Monoclinic Zn4TaNbN6 from first principles

Zn4TaNbN6 was built from Zn2TaN3 (Cmc21) by replacing 50% of the Ta by Nb in an ordered pattern.

The DFT code relaxed the cell in r2SCAN, with the DFT code's soft PAW datasets, plane waves to 500 eV, Gaussian smearing of 0.02 eV. A copy was also relaxed with the hybrid HSE06 and PBEsol.

Computing times, on virtual CPUs of a shared AMD EPYC server
Method | k-points | One run
r2SCAN | 5×5×5 | 66 s on 1 CPU
PBEsol | 5×5×5 | 65 s on 1 CPU
r2SCAN+D3(BJ)-ATM | 5×5×5 | 34 s on 1 CPU
r2SCAN50 | 3×3×3 | 2.3 min on 1 CPU
HSE06 | 3×3×3 | 73 s on 1 CPU
One run is the wall time to compute the 12-atom cell from scratch, at fixed geometry with those k-points, plus any analysis of its bands, orbitals and charges, which differs between methods. Semilocal runs correct the energies, forces and stresses of r2SCAN50 and HSE06 for a coarse k-mesh, and a single run's time leaves them out.

The HSE06 k-mesh is coarse, which can put its gap about 0.05 eV off.

The crystal is monoclinic (Cm). Its primitive cell in extended XYZ format, in Å:
12
Lattice="4.8948 -2.8692 0.0006 4.8948 2.8692 -0.0006 0 -0.0012 5.3693" pbc="T T T"
N 4.895 -0.883 4.621
N 4.895 0.894 1.926
N 6.458 -1.897 2.028
N 3.33 1.895 4.711
N 3.332 -1.897 2.028
N 6.46 1.895 4.711
Zn 1.68 0.929 5.361
Zn 8.111 -0.933 2.684
Zn 8.109 0.929 5.361
Zn 1.679 -0.933 2.684
Nb 4.895 -0.984 2.626
Ta 4.895 0.976 5.316

Property | Method and value
Band gap (eV) | r2SCAN gives 2.44, HSE06 gives 3.40, PBEsol gives 2.04
Formation energy (eV/atom) | r2SCAN gives −0.654, HSE06 gives −0.547, PBEsol gives −0.539
Volume per atom (Å³) | r2SCAN gives 12.57, HSE06 gives 12.67, PBEsol gives 12.41
Mean static permittivity | r2SCAN gives 13.0, PBEsol gives 13.6
Bulk modulus (GPa) | HSE06 gives 153, PBEsol gives 156

In r2SCAN the conduction edge is mainly Nb d and Ta d. r2SCAN50 typically makes a semiconductor's gap 2.2 eV too wide. The hybrid r2SCAN50 in a DFT program disagrees on the band gap, giving 6.39 eV.

At 0 K, r2SCAN finds no imaginary vibration at the zone centre.